Relaxed structures: Ir3Rh

The outermost plane of Ir on both faces of a (0001) film of Ir3Rh was replaced by Co, Cu or Zn. The film has 20 atoms in its cell. They relaxed, at the in-plane lattice that an earlier step gave it.

A (0001) film of Ir3Rh, about 11 Å thick, relaxed in PBEsol (VASP):
20
Lattice="5.4047 0 0 -2.7024 4.6806 0 0 0 21.8179" pbc="T T F"
Rh 0 0 6.514
Ir 2.702 0 6.539
Ir -1.351 2.34 6.539
Ir 1.351 2.34 6.539
Ir 1.342 0.775 8.708
Ir 4.063 0.775 8.708
Rh 0 3.12 8.721
Ir 2.702 3.131 8.708
Rh 0 0 10.909
Ir 2.702 0 10.909
Ir -1.351 2.34 10.909
Ir 1.351 2.34 10.909
Ir 0 1.55 13.11
Rh 2.702 1.56 13.097
Ir -1.36 3.906 13.11
Ir 1.36 3.906 13.11
Rh 0 0 15.303
Ir 2.702 0 15.279
Ir -1.351 2.34 15.279
Ir 1.351 2.34 15.279

A (0001) film of Ir3Rh, about 11 Å thick, relaxed in SG4 (VASP):
20
Lattice="5.4047 0 0 -2.7024 4.6806 0 0 0 21.8179" pbc="T T F"
Rh 0 0 6.519
Ir 2.702 0 6.544
Ir -1.351 2.34 6.544
Ir 1.351 2.34 6.544
Ir 1.342 0.775 8.71
Ir 4.063 0.775 8.71
Rh 0 3.12 8.723
Ir 2.702 3.131 8.71
Rh 0 0 10.909
Ir 2.702 0 10.909
Ir -1.351 2.34 10.909
Ir 1.351 2.34 10.909
Ir 0 1.55 13.108
Rh 2.702 1.56 13.095
Ir -1.36 3.906 13.108
Ir 1.36 3.906 13.108
Rh 0 0 15.299
Ir 2.702 0 15.274
Ir -1.351 2.34 15.274
Ir 1.351 2.34 15.274

A (0001) film of Ir3Rh, about 11 Å thick, with Co for the outermost Ir, spin-polarized, relaxed in PBEsol (VASP):
20
Lattice="5.4047 0 0 -2.7024 4.6806 0 0 0 21.7829" pbc="T T F"
Rh 0 0 6.591
Co 2.702 0.097 6.689
Co 1.435 2.292 6.689
Co 3.969 2.292 6.689
Ir 1.345 0.777 8.695
Ir 4.06 0.777 8.695
Rh 0 3.12 8.681
Ir 2.702 3.127 8.695
Rh 0 0 10.891
Ir 2.702 0 10.891
Ir -1.351 2.34 10.891
Ir 1.351 2.34 10.891
Ir 0 1.553 13.088
Rh 2.702 1.56 13.102
Ir -1.357 3.904 13.088
Ir 1.357 3.904 13.088
Co -1.267 2.389 15.094
Co 1.267 2.389 15.094
Co 0 4.584 15.094
Rh 0 0 15.192

A (0001) film of Ir3Rh, about 11 Å thick, with Cu for the outermost Ir, relaxed in PBEsol (VASP):
20
Lattice="5.4047 0 0 -2.7024 4.6806 0 0 0 21.7829" pbc="T T F"
Rh 0 0 6.577
Cu 2.702 0.001 6.607
Cu 1.352 2.34 6.607
Cu 4.053 2.34 6.607
Ir 1.343 0.775 8.707
Ir 4.062 0.775 8.707
Rh 0 3.12 8.731
Ir 2.702 3.13 8.707
Rh 0 0 10.891
Ir 2.702 0 10.891
Ir -1.351 2.34 10.891
Ir 1.351 2.34 10.891
Ir 0 1.551 13.076
Rh 2.702 1.56 13.052
Ir -1.359 3.905 13.076
Ir 1.359 3.905 13.076
Rh 0 0 15.206
Cu -1.351 2.341 15.176
Cu 1.351 2.341 15.176
Cu 0 4.68 15.176

A (0001) film of Ir3Rh, about 11 Å thick, with Zn for the outermost Ir, relaxed in PBEsol (VASP):
20
Lattice="5.4047 0 0 -2.7024 4.6806 0 0 0 21.7829" pbc="T T F"
Rh 0 0 6.483
Zn -1.347 2.343 6.519
Zn 1.347 2.343 6.519
Zn 0 4.676 6.519
Ir 1.337 0.772 8.7
Ir 4.068 0.772 8.7
Rh 0 3.12 8.728
Ir 2.702 3.137 8.7
Rh 0 0 10.891
Ir 2.702 0 10.891
Ir -1.351 2.34 10.891
Ir 1.351 2.34 10.891
Ir 0 1.543 13.083
Rh 2.702 1.56 13.055
Ir -1.366 3.909 13.083
Ir 1.366 3.909 13.083
Rh 0 0 15.3
Zn 2.702 0.005 15.264
Zn 1.355 2.338 15.264
Zn 4.05 2.338 15.264
